Relaxed structures: Pt3Ag5

In Pt3Ag5, every Ag atom was replaced by Cu, Pd or Au. Each began in the structure of Pt3Ag5, and the atoms and the lattice relaxed within its symmetry.

Pt3Ag5 (R-3m), relaxed in optB88-vdW (VASP):
{"group": "R-3m", "cell": {"a": 5.689, "c": 14.269}, "sites": [["Ag", "3a", 0, 0, 0], ["Ag", "3b", 0, 0, 0.5], ["Ag", "9e", 0, 0.5, 0], ["Pt", "9d", 0, 0.5, 0.5]]}

Pt3Ag5 (R-3m), relaxed in LAK (VASP):
{"group": "R-3m", "cell": {"a": 5.804, "c": 14.571}, "sites": [["Ag", "3a", 0, 0, 0], ["Ag", "3b", 0, 0, 0.5], ["Ag", "9e", 0, 0.5, 0], ["Pt", "9d", 0, 0.5, 0.5]]}

Pt3Ag5 (R-3m), relaxed in OFR2 (VASP):
{"group": "R-3m", "cell": {"a": 5.608, "c": 14.051}, "sites": [["Ag", "3a", 0, 0, 0], ["Ag", "3b", 0, 0, 0.5], ["Ag", "9e", 0, 0.5, 0], ["Pt", "9d", 0, 0.5, 0.5]]}

Pt3Ag5 (R-3m), relaxed in HISS (our DFT code):
{"group": "R-3m", "cell": {"a": 5.648, "c": 14.212}, "sites": [["Ag", "3a", 0, 0, 0], ["Ag", "3b", 0, 0, 0.5], ["Ag", "9e", 0, 0.5, 0], ["Pt", "9d", 0, 0.5, 0.5]]}

Pt3Cu5 (R-3m), relaxed in optB88-vdW (VASP):
{"group": "R-3m", "cell": {"a": 5.422, "c": 12.84}, "sites": [["Cu", "3a", 0, 0, 0], ["Cu", "3b", 0, 0, 0.5], ["Cu", "9e", 0, 0.5, 0], ["Pt", "9d", 0, 0.5, 0.5]]}

Pt3Cu5 (R-3m), relaxed in LAK (VASP):
{"group": "R-3m", "cell": {"a": 5.453, "c": 12.908}, "sites": [["Cu", "3a", 0, 0, 0], ["Cu", "3b", 0, 0, 0.5], ["Cu", "9e", 0, 0.5, 0], ["Pt", "9d", 0, 0.5, 0.5]]}

Pt3Cu5 (R-3m), relaxed in HSE06 (our DFT code):
{"group": "R-3m", "cell": {"a": 5.367, "c": 12.876}, "sites": [["Cu", "3a", 0, 0, 0], ["Cu", "3b", 0, 0, 0.5], ["Cu", "9e", 0, 0.5, 0], ["Pt", "9d", 0, 0.5, 0.5]]}

Pt3Cu5 (R-3m), relaxed in HISS (our DFT code):
{"group": "R-3m", "cell": {"a": 5.354, "c": 12.872}, "sites": [["Cu", "3a", 0, 0, 0], ["Cu", "3b", 0, 0, 0.5], ["Cu", "9e", 0, 0.5, 0], ["Pt", "9d", 0, 0.5, 0.5]]}

Pt3Pd5 (R-3m), relaxed in optB88-vdW (VASP):
{"group": "R-3m", "cell": {"a": 5.581, "c": 13.7}, "sites": [["Pd", "3a", 0, 0, 0], ["Pd", "3b", 0, 0, 0.5], ["Pd", "9e", 0, 0.5, 0], ["Pt", "9d", 0, 0.5, 0.5]]}

Pt3Pd5 (R-3m), relaxed in LAK (VASP):
{"group": "R-3m", "cell": {"a": 5.659, "c": 13.966}, "sites": [["Pd", "3a", 0, 0, 0], ["Pd", "3b", 0, 0, 0.5], ["Pd", "9e", 0, 0.5, 0], ["Pt", "9d", 0, 0.5, 0.5]]}

Pt3Pd5 (R-3m), relaxed in OFR2 (VASP):
{"group": "R-3m", "cell": {"a": 5.505, "c": 13.509}, "sites": [["Pd", "3a", 0, 0, 0], ["Pd", "3b", 0, 0, 0.5], ["Pd", "9e", 0, 0.5, 0], ["Pt", "9d", 0, 0.5, 0.5]]}

Pt3Pd5 (R-3m), relaxed in HSE06 (our DFT code):
{"group": "R-3m", "cell": {"a": 5.519, "c": 13.559}, "sites": [["Pd", "3a", 0, 0, 0], ["Pd", "3b", 0, 0, 0.5], ["Pd", "9e", 0, 0.5, 0], ["Pt", "9d", 0, 0.5, 0.5]]}

Pt3Pd5 (R-3m), relaxed in HISS (our DFT code):
{"group": "R-3m", "cell": {"a": 5.5, "c": 13.586}, "sites": [["Pd", "3a", 0, 0, 0], ["Pd", "3b", 0, 0, 0.5], ["Pd", "9e", 0, 0.5, 0], ["Pt", "9d", 0, 0.5, 0.5]]}

Pt3Au5 (R-3m), relaxed in r2SCAN (our DFT code) (doubtful: two programs disagree under PBEsol):
{"group": "R-3m", "cell": {"a": 5.676, "c": 14.278}, "sites": [["Au", "3a", 0, 0, 0], ["Au", "3b", 0, 0, 0.5], ["Au", "9e", 0, 0.5, 0], ["Pt", "9d", 0, 0.5, 0.5]]}

Pt3Au5 (R-3m), relaxed in PBEsol (our DFT code) (doubtful: two programs disagree under PBEsol):
{"group": "R-3m", "cell": {"a": 5.64, "c": 14.11}, "sites": [["Au", "3a", 0, 0, 0], ["Au", "3b", 0, 0, 0.5], ["Au", "9e", 0, 0.5, 0], ["Pt", "9d", 0, 0.5, 0.5]]}

Pt3Au5 (R-3m), relaxed in optB88-vdW (VASP):
{"group": "R-3m", "cell": {"a": 5.73, "c": 14.397}, "sites": [["Au", "3a", 0, 0, 0], ["Au", "3b", 0, 0, 0.5], ["Au", "9e", 0, 0.5, 0], ["Pt", "9d", 0, 0.5, 0.5]]}

Pt3Au5 (R-3m), relaxed in LAK (VASP):
{"group": "R-3m", "cell": {"a": 5.809, "c": 14.678}, "sites": [["Au", "3a", 0, 0, 0], ["Au", "3b", 0, 0, 0.5], ["Au", "9e", 0, 0.5, 0], ["Pt", "9d", 0, 0.5, 0.5]]}

Pt3Au5 (R-3m), relaxed in HSE06 (our DFT code):
{"group": "R-3m", "cell": {"a": 5.668, "c": 14.282}, "sites": [["Au", "3a", 0, 0, 0], ["Au", "3b", 0, 0, 0.5], ["Au", "9e", 0, 0.5, 0], ["Pt", "9d", 0, 0.5, 0.5]]}

Pt3Au5 (R-3m), relaxed in HISS (our DFT code):
{"group": "R-3m", "cell": {"a": 5.66, "c": 14.252}, "sites": [["Au", "3a", 0, 0, 0], ["Au", "3b", 0, 0, 0.5], ["Au", "9e", 0, 0.5, 0], ["Pt", "9d", 0, 0.5, 0.5]]}

Pt3Pd5 (R-3m), held on the lattice of Pt3Ag5, relaxed in r2SCAN (our DFT code):
{"group": "R-3m", "cell": {"a": 5.644, "c": 14.172}, "sites": [["Pd", "3a", 0, 0, 0], ["Pd", "3b", 0, 0, 0.5], ["Pd", "9e", 0, 0.5, 0], ["Pt", "9d", 0, 0.5, 0.5]]}

Pt3Pd5 (R-3m), held on the lattice of Pt3Ag5, relaxed in PBEsol (our DFT code):
{"group": "R-3m", "cell": {"a": 5.596, "c": 14.012}, "sites": [["Pd", "3a", 0, 0, 0], ["Pd", "3b", 0, 0, 0.5], ["Pd", "9e", 0, 0.5, 0], ["Pt", "9d", 0, 0.5, 0.5]]}

Pt3Pd5 (R-3m), held on the lattice of Pt3Ag5, relaxed in optB88-vdW (VASP):
{"group": "R-3m", "cell": {"a": 5.689, "c": 14.269}, "sites": [["Pd", "3a", 0, 0, 0], ["Pd", "3b", 0, 0, 0.5], ["Pd", "9e", 0, 0.5, 0], ["Pt", "9d", 0, 0.5, 0.5]]}

Pt3Pd5 (R-3m), held on the lattice of Pt3Ag5, relaxed in LAK (VASP):
{"group": "R-3m", "cell": {"a": 5.803, "c": 14.57}, "sites": [["Pd", "3a", 0, 0, 0], ["Pd", "3b", 0, 0, 0.5], ["Pd", "9e", 0, 0.5, 0], ["Pt", "9d", 0, 0.5, 0.5]]}

Pt3Pd5 (R-3m), held on the lattice of Pt3Ag5, relaxed in HSE06 (our DFT code):
{"group": "R-3m", "cell": {"a": 5.655, "c": 14.216}, "sites": [["Pd", "3a", 0, 0, 0], ["Pd", "3b", 0, 0, 0.5], ["Pd", "9e", 0, 0.5, 0], ["Pt", "9d", 0, 0.5, 0.5]]}

Pt3Pd5 (R-3m), held on the lattice of Pt3Ag5, relaxed in HISS (our DFT code):
{"group": "R-3m", "cell": {"a": 5.648, "c": 14.212}, "sites": [["Pd", "3a", 0, 0, 0], ["Pd", "3b", 0, 0, 0.5], ["Pd", "9e", 0, 0.5, 0], ["Pt", "9d", 0, 0.5, 0.5]]}
